Relaxed structures: InGaF6

One point defect at a time was put into InGaF6: F vacancy; In-on-Ga antisite; O interstitial. The perfect cell has 48 atoms. Its lattice was held, and the atoms relaxed.

InGaF6 (P-31c), relaxed in r2SCAN+D3(BJ):
{"group": "P-31c", "cell": {"a": 4.957, "c": 9.321}, "sites": [["F", "12i", 0.01, 0.3148, 0.1181], ["Ga", "2b", 0, 0, 0], ["In", "2c", "1/3", "2/3", 0.25]]}

A neutral F vacancy in InGaF6 (P-31c), 48-atom cell, relaxed in r2SCAN:
47
Lattice="-7.4869 4.3226 0 -7.4869 -4.3226 0 4.9913 0 9.3353" pbc="T T T"
Ga -9.977 0.035 0
Ga -4.981 0.025 0.005
F -10.803 -1.268 1.114
F -5.755 -1.28 1.085
F -13.476 -0.03 1.135
F -8.452 0.002 1.085
F -3.43 -0.011 1.113
F -10.706 1.407 1.08
F -5.705 1.416 1.075
F -8.312 3.139 1.12
In -7.531 -1.542 2.264
In -2.525 -1.429 2.352
In -4.978 2.885 2.361
F -6.578 -0.117 3.532
F -1.516 -0.043 3.538
F -6.706 -3.015 3.587
F -9.188 -1.301 3.607
F -4.206 -1.34 3.563
F -11.536 -0.057 3.602
F -4.293 1.326 3.558
F -9.292 1.382 3.585
F -6.664 2.975 3.58
Ga -5.064 -0.036 4.628
Ga -9.978 -0.001 4.687
Ga 0.024 -0.017 4.663
F -3.5 -0.004 5.726
F -5.822 1.29 5.747
F -0.815 1.289 5.749
F -3.317 -3.028 5.804
F -5.757 -1.372 5.776
F -0.739 -1.353 5.767
F 1.542 0.027 5.811
F -8.454 0.09 5.812
F -3.217 2.964 5.814
In -2.514 1.352 6.931
In -5.002 -2.868 7
In -7.466 1.479 7.005
F 0.752 -1.327 8.22
F -1.527 0.047 8.217
F -6.534 0.084 8.246
F -4.165 1.324 8.202
F 0.828 1.326 8.242
F -1.719 2.87 8.167
F -1.65 -3.019 8.297
F -4.276 -1.357 8.254
F 3.489 0.166 8.339
Ga -2.392 4.192 9.235

A neutral F vacancy in InGaF6 (P-31c), 48-atom cell, relaxed in PBEsol:
47
Lattice="-7.5479 4.3578 0 -7.5479 -4.3578 0 5.0319 0 9.3355" pbc="T T T"
Ga -5.03 0.01 0.002
F -10.902 -1.289 1.109
F -5.853 -1.303 1.088
F -13.609 -0.048 1.129
F -8.524 -0.05 1.078
F -3.477 -0.032 1.113
F -10.786 1.403 1.077
F -5.757 1.4 1.094
F -8.394 3.168 1.109
In -2.559 -1.451 2.347
In -7.535 -1.393 2.379
In -5.022 2.903 2.356
F -6.825 -3.039 3.505
F -4.267 -1.315 3.543
F -1.548 -0.061 3.53
F -9.263 -1.306 3.606
F -11.638 -0.061 3.598
F -6.609 0.021 3.601
F -9.382 1.382 3.575
F -4.294 1.373 3.585
F -6.718 3.003 3.571
Ga 0.01 -0.02 4.642
Ga -10.081 0.001 4.696
Ga -5.053 0.003 4.667
F -3.482 -0.031 5.736
F -0.824 1.302 5.726
F -3.355 -3.049 5.804
F -5.786 -1.374 5.761
F -0.731 -1.368 5.762
F -8.528 0.099 5.801
F 1.549 0.06 5.772
F -5.822 1.317 5.807
F -3.235 2.983 5.828
In -2.519 1.354 6.93
In -5.054 -2.893 6.995
In -7.531 1.485 7.001
F 0.747 -1.357 8.23
F -1.539 0.033 8.213
F -6.594 0.076 8.237
F -4.172 1.312 8.212
F 0.83 1.318 8.238
F -1.691 2.861 8.153
F -1.664 -3.067 8.3
F -4.321 -1.387 8.253
F 3.522 0.169 8.335
Ga -2.404 4.18 9.2
Ga -5.038 0.018 9.324

A neutral F vacancy in InGaF6 (P-31c), 48-atom cell, relaxed in r2SCAN+D3(BJ):
47
Lattice="-7.4352 4.2927 0 -7.4352 -4.2927 0 4.9568 0 9.3208" pbc="T T T"
Ga -9.906 0.034 0.003
Ga -4.947 0.027 0.005
F -10.711 -1.28 1.113
F -5.706 -1.288 1.083
F -13.369 -0.011 1.135
F -8.383 0.02 1.087
F -3.399 0.008 1.115
F -10.651 1.392 1.085
F -5.686 1.406 1.074
F -8.243 3.103 1.127
In -7.486 -1.554 2.242
In -2.509 -1.418 2.351
In -4.941 2.864 2.358
F -6.544 -0.118 3.513
F -1.513 -0.021 3.531
F -4.249 1.309 3.548
F -6.642 -2.99 3.585
F -4.186 -1.352 3.561
F -9.131 -1.309 3.593
F -11.459 -0.04 3.593
F -9.204 1.373 3.58
F -6.628 2.943 3.573
Ga -5.038 -0.042 4.616
Ga -9.903 -0.002 4.677
Ga 0.023 -0.015 4.658
F -3.477 -0.017 5.719
F -5.778 1.296 5.731
F -0.8 1.296 5.745
F -3.28 -2.994 5.796
F -5.741 -1.361 5.772
F -0.754 -1.339 5.76
F 1.539 0.01 5.804
F -8.384 0.071 5.803
F -3.212 2.945 5.8
In -2.5 1.345 6.921
In -4.966 -2.847 6.989
In -7.415 1.47 6.994
F -4.224 -1.345 8.24
F 0.767 -1.314 8.207
F -1.525 0.031 8.204
F -6.495 0.068 8.233
F -4.148 1.333 8.191
F 0.811 1.335 8.228
F -1.7 2.859 8.156
F -1.65 -2.978 8.281
F 3.451 0.149 8.329
Ga -2.378 4.176 9.23

A neutral In-on-Ga antisite in InGaF6 (P-31c), 48-atom cell, relaxed in r2SCAN:
{"group": "R-3", "cell": {"a": 8.645, "c": 28.006}, "sites": [["F", "18f", 0.0934, 0.2051, 0.6269], ["F", "18f", 0.094, 0.8903, 0.7954], ["F", "18f", 0.0944, 0.8868, 0.1267], ["F", "18f", 0.0998, 0.2051, 0.2942], ["F", "18f", 0.1013, 0.2055, 0.461], ["F", "18f", 0.109, 0.5528, 0.6238], ["Ga", "3b", 0, 0, 0.5], ["Ga", "6c", 0, 0, 0.1648], ["Ga", "6c", 0, 0, 0.3335], ["In", "3a", 0, 0, 0], ["In", "18f", 0.0013, 0.3422, 0.9155]]}

A neutral In-on-Ga antisite in InGaF6 (P-31c), 48-atom cell, relaxed in PBEsol:
{"group": "R-3", "cell": {"a": 8.716, "c": 28.006}, "sites": [["F", "18f", 0.092, 0.8873, 0.6268], ["F", "18f", 0.0923, 0.2033, 0.7954], ["F", "18f", 0.0931, 0.2072, 0.1266], ["F", "18f", 0.0987, 0.894, 0.2941], ["F", "18f", 0.1024, 0.2053, 0.461], ["F", "18f", 0.1089, 0.8849, 0.9574], ["Ga", "3b", 0, 0, 0.5], ["Ga", "6c", 0, 0, 0.1647], ["Ga", "6c", 0, 0, 0.3335], ["In", "3a", 0, 0, 0], ["In", "18f", 0.0015, 0.6594, 0.9156]]}

A neutral In-on-Ga antisite in InGaF6 (P-31c), 48-atom cell, relaxed in r2SCAN+D3(BJ):
{"group": "R-3", "cell": {"a": 8.585, "c": 27.963}, "sites": [["F", "18f", 0.0962, 0.2063, 0.6268], ["F", "18f", 0.0969, 0.8921, 0.7953], ["F", "18f", 0.0972, 0.8883, 0.1267], ["F", "18f", 0.0995, 0.2065, 0.4609], ["F", "18f", 0.1022, 0.2062, 0.2942], ["F", "18f", 0.1081, 0.5544, 0.6237], ["Ga", "3b", 0, 0, 0.5], ["Ga", "6c", 0, 0, 0.1648], ["Ga", "6c", 0, 0, 0.3335], ["In", "3a", 0, 0, 0], ["In", "18f", 0.0012, 0.3422, 0.9155]]}

A neutral O interstitial in InGaF6 (P-31c), 48-atom cell, relaxed in r2SCAN:
49
Lattice="-7.4869 4.3226 0 -7.4869 -4.3226 0 4.9913 0 9.3353" pbc="T T T"
O -6.013 -1.164 0.98
F -8.381 -0.098 1.033
F -5.708 1.445 1.045
F -8.243 -2.992 1.116
F -10.777 -1.299 1.079
F -13.483 -0.143 1.051
F -3.486 -0.028 1.073
F -10.493 1.296 1.136
F -8.352 3.02 1.054
F -5.092 -2.19 1.343
In -2.517 -1.399 2.314
In -4.971 2.914 2.317
In -7.576 -1.456 2.379
F -11.535 0.011 3.533
F -1.54 -0.035 3.544
F -6.773 -2.952 3.565
F -9.241 -1.277 3.573
F -4.15 -1.252 3.591
F -6.565 -0.062 3.578
F -9.261 1.408 3.561
F -4.299 1.386 3.551
F -6.655 3.038 3.552
Ga -5.024 0.033 4.659
Ga -0.007 -0.002 4.652
Ga -10.005 0.073 4.656
F -3.474 0.104 5.737
F -0.834 1.332 5.711
F -3.264 3.038 5.74
F -3.317 -2.947 5.75
F -5.73 -1.33 5.766
F -0.723 -1.348 5.758
F -8.468 0.095 5.761
F 1.527 0.073 5.754
F -5.838 1.333 5.76
In -2.518 1.506 6.931
In -4.994 -2.863 6.958
In -7.498 1.463 7.011
F -1.528 0.152 8.143
F -1.687 -3.015 8.232
F -4.243 -1.366 8.187
F 0.71 -1.297 8.194
F 3.421 0.079 8.205
F -4.162 1.309 8.189
F 0.828 1.389 8.19
F -1.808 3.002 8.178
F -6.516 0.104 8.251
Ga -4.935 -0.021 9.289
Ga 4.95 0.003 9.312
Ga -0.004 0.105 9.263

A neutral O interstitial in InGaF6 (P-31c), 48-atom cell, relaxed in PBEsol:
49
Lattice="-7.5479 4.3578 0 -7.5479 -4.3578 0 5.0319 0 9.3355" pbc="T T T"
O -6.066 -1.188 0.968
F -8.463 -0.103 1.038
F -8.298 -3.009 1.115
F -10.88 -1.301 1.079
F -13.592 -0.146 1.057
F -3.509 -0.044 1.072
F -10.584 1.317 1.138
F -5.742 1.45 1.054
F -8.421 3.055 1.059
F -5.136 -2.207 1.33
In -2.531 -1.411 2.317
In -5.015 2.935 2.32
In -7.632 -1.461 2.374
F -11.629 -0.006 3.536
F -1.547 -0.044 3.544
F -6.841 -2.969 3.565
F -9.303 -1.283 3.568
F -4.174 -1.257 3.59
F -6.611 -0.069 3.578
F -9.347 1.425 3.567
F -4.341 1.402 3.552
F -6.705 3.073 3.553
Ga -5.062 0.034 4.659
Ga -0.007 0.003 4.655
Ga -10.085 0.068 4.654
F -3.353 -2.982 5.748
F -3.503 0.113 5.74
F -0.849 1.337 5.717
F -3.276 3.052 5.739
F -0.725 -1.362 5.756
F -5.768 -1.345 5.762
F -8.537 0.109 5.76
F 1.541 0.085 5.754
F -5.892 1.338 5.761
In -2.538 1.513 6.935
In -5.036 -2.884 6.958
In -7.56 1.478 7.008
F -1.54 0.157 8.148
F -1.696 -3.04 8.228
F -4.29 -1.379 8.189
F 0.714 -1.315 8.192
F -6.57 0.118 8.245
F 3.453 0.093 8.202
F -4.195 1.312 8.183
F 0.839 1.393 8.194
F -1.833 3.022 8.176
Ga -4.983 -0.017 9.291
Ga 4.994 0.006 9.311
Ga -0.002 0.096 9.266
